Relaxed structures: Ru2BC3

In Ru2BC3, every Ru atom was replaced by Fe, Co, Os or Ir. Each began in the structure of Ru2BC3, and the atoms and the lattice relaxed within its symmetry.

Ru2BC3 (Fmm2), relaxed in HSE06:
{"group": "Fmm2", "cell": {"a": 5.228, "b": 9.268, "c": 8.589}, "sites": [["B", "8c", 0, 0.1643, 0.4993], ["C", "8c", 0, 0.1645, 0.0021], ["C", "16e", 0.2394, 0.079, 0.9976], ["Ru", "8c", 0, 0.25, 0.7428], ["Ru", "8d", 0.2499, 0, 0.2606]]}

Ru2BC3 (Fmm2), relaxed in HSE12s:
{"group": "Fmm2", "cell": {"a": 5.315, "b": 9.053, "c": 8.581}, "sites": [["B", "8c", 0, 0.162, 0.478], ["C", "8c", 0, 0.164, 0.0045], ["C", "16e", 0.2385, 0.0805, 0.0071], ["Ru", "8c", 0, 0.2367, 0.7297], ["Ru", "8d", 0.2435, 0, 0.2737]]}

Fe2BC3 (Fmm2), spin-polarized, unstable to distortion according to a learned potential, relaxed in r2SCAN (doubtful):
{"group": "Fmm2", "cell": {"a": 5.258, "b": 8.883, "c": 8.221}, "sites": [["B", "8c", 0, 0.162, 0.4673], ["C", "8c", 0, 0.1598, 0.9806], ["C", "16e", 0.2407, 0.0838, 0.0256], ["Fe", "8c", 0, 0.2386, 0.716], ["Fe", "8d", 0.2291, 0, 0.2849]]}

Fe2BC3 (Fmm2), spin-polarized, unstable to distortion according to a learned potential, relaxed in HSE12s (doubtful):
{"group": "Fmm2", "cell": {"a": 5.267, "b": 8.928, "c": 8.896}, "sites": [["B", "8c", 0, 0.1632, 0.4752], ["C", "8c", 0, 0.1586, 0.984], ["C", "16e", 0.241, 0.083, 0.0201], ["Fe", "8c", 0, 0.2487, 0.7179], ["Fe", "8d", 0.2463, 0, 0.2827]]}

Co2BC3 (Fmmm), spin-polarized, unstable to distortion according to a learned potential, relaxed in r2SCAN (doubtful):
{"group": "Fmmm", "cell": {"a": 5.238, "b": 7.937, "c": 9.146}, "sites": [["B", "8i", 0, 0, 0.3363], ["C", "8i", 0, 0, 0.1649], ["C", "16n", 0.2388, 0, 0.0797], ["Co", "8c", 0, 0.25, 0.25], ["Co", "8e", 0.25, 0.25, 0]]}

Co2BC3 (Fmmm), spin-polarized, unstable to distortion according to a learned potential, relaxed in HSE12s (doubtful):
{"group": "Fmmm", "cell": {"a": 5.285, "b": 8.513, "c": 9.056}, "sites": [["B", "8i", 0, 0, 0.1645], ["C", "8i", 0, 0, 0.3373], ["C", "16n", 0.2398, 0, 0.4209], ["Co", "8c", 0, 0.25, 0.25], ["Co", "8e", 0.25, 0.25, 0]]}

Os2BC3 (Fmm2), relaxed in r2SCAN:
{"group": "Fmm2", "cell": {"a": 5.234, "b": 8.869, "c": 10.235}, "sites": [["B", "8c", 0, 0.1648, 0.9955], ["C", "8c", 0, 0.163, 0.4872], ["C", "16e", 0.2403, 0.0813, 0.5113], ["Os", "8c", 0, 0.2446, 0.2826], ["Os", "8d", 0.2463, 0, 0.7122]]}

Os2BC3 (Fmm2), relaxed in HSE12s:
{"group": "Fmm2", "cell": {"a": 5.209, "b": 8.884, "c": 9.908}, "sites": [["B", "8c", 0, 0.1648, 0.9968], ["C", "8c", 0, 0.1635, 0.4874], ["C", "16e", 0.2398, 0.0806, 0.5107], ["Os", "8c", 0, 0.2447, 0.2793], ["Os", "8d", 0.2459, 0, 0.715]]}

Ir2BC3 (Fmm2), relaxed in HSE06:
{"group": "Fmm2", "cell": {"a": 5.347, "b": 9.312, "c": 8.509}, "sites": [["B", "8c", 0, 0.1634, 0.5022], ["C", "8c", 0, 0.165, 0.0012], ["C", "16e", 0.2386, 0.0798, 0.9971], ["Ir", "8c", 0, 0.2495, 0.2488], ["Ir", "8d", 0.2496, 0, 0.7536]]}

Ir2BC3 (Fmm2), relaxed in HSE12s:
{"group": "Fmm2", "cell": {"a": 5.332, "b": 9.272, "c": 8.499}, "sites": [["B", "8c", 0, 0.1633, 0.5006], ["C", "8c", 0, 0.1651, 0.0004], ["C", "16e", 0.2383, 0.0796, 0.9992], ["Ir", "8c", 0, 0.2498, 0.2498], ["Ir", "8d", 0.2499, 0, 0.7509]]}

Fe2BC3 (Fmm2), held on the lattice of Ru2BC3, spin-polarized, relaxed in PBEsol:
{"group": "Fmm2", "cell": {"a": 5.253, "b": 9.3, "c": 8.53}, "sites": [["B", "8c", 0, 0.1636, 0.498], ["C", "8c", 0, 0.1646, 0.0001], ["C", "16e", 0.2385, 0.0792, 0.001], ["Fe", "8c", 0, 0.2485, 0.7486], ["Fe", "8d", 0.2484, 0, 0.2514]]}

Fe2BC3 (Fmm2), held on the lattice of Ru2BC3, spin-polarized, relaxed in r2SCAN:
{"group": "Fmm2", "cell": {"a": 5.253, "b": 9.211, "c": 8.912}, "sites": [["B", "8c", 0, 0.1644, 0.4866], ["C", "8c", 0, 0.1627, 0.9984], ["C", "16e", 0.24, 0.0799, 0.0064], ["Fe", "8c", 0, 0.2461, 0.7365], ["Fe", "8d", 0.2364, 0, 0.2658]]}
